Relaxed structures: GaBNP

Biaxial strain was applied to GaBNP in the (0001) plane. Positive strain is tensile. Indices refer to the conventional cell of the ordered crystal (P-6m2). The atoms and the rest of the lattice relaxed, so that the only stress is the imposed one.

GaBNP (P-6m2), -2.4% biaxial strain in the (0001) plane, relaxed in PBE+D3(BJ) (VASP):
{"group": "P-6m2", "cell": {"a": 3.122, "c": 6.711}, "sites": [["B", "1b", 0, 0, 0.5], ["Ga", "1a", 0, 0, 0], ["N", "1e", "2/3", "1/3", 0], ["P", "1d", "1/3", "2/3", 0.5]]}

GaBNP (P-6m2), -1.2% biaxial strain in the (0001) plane, relaxed in PBE+D3(BJ) (VASP):
{"group": "P-6m2", "cell": {"a": 3.161, "c": 6.715}, "sites": [["B", "1b", 0, 0, 0.5], ["Ga", "1a", 0, 0, 0], ["N", "1e", "2/3", "1/3", 0], ["P", "1d", "1/3", "2/3", 0.5]]}

GaBNP (P-6m2), +1.2% biaxial strain in the (0001) plane, relaxed in PBE+D3(BJ) (VASP):
{"group": "P-6m2", "cell": {"a": 3.237, "c": 6.713}, "sites": [["B", "1b", 0, 0, 0.5], ["Ga", "1a", 0, 0, 0], ["N", "1e", "2/3", "1/3", 0], ["P", "1d", "1/3", "2/3", 0.5]]}

GaBNP (P-6m2), +2.4% biaxial strain in the (0001) plane, relaxed in PBE+D3(BJ) (VASP):
{"group": "P-6m2", "cell": {"a": 3.276, "c": 6.706}, "sites": [["B", "1b", 0, 0, 0.5], ["Ga", "1a", 0, 0, 0], ["N", "1e", "2/3", "1/3", 0], ["P", "1d", "1/3", "2/3", 0.5]]}

GaBNP (P-6m2), +2.4% biaxial strain in the (0001) plane, other dimensions held, relaxed in PBE+D3(BJ) (VASP):
{"group": "P-6m2", "cell": {"a": 3.276, "c": 6.715}, "sites": [["B", "1b", 0, 0, 0.5], ["Ga", "1a", 0, 0, 0], ["N", "1e", "2/3", "1/3", 0], ["P", "1d", "1/3", "2/3", 0.5]]}
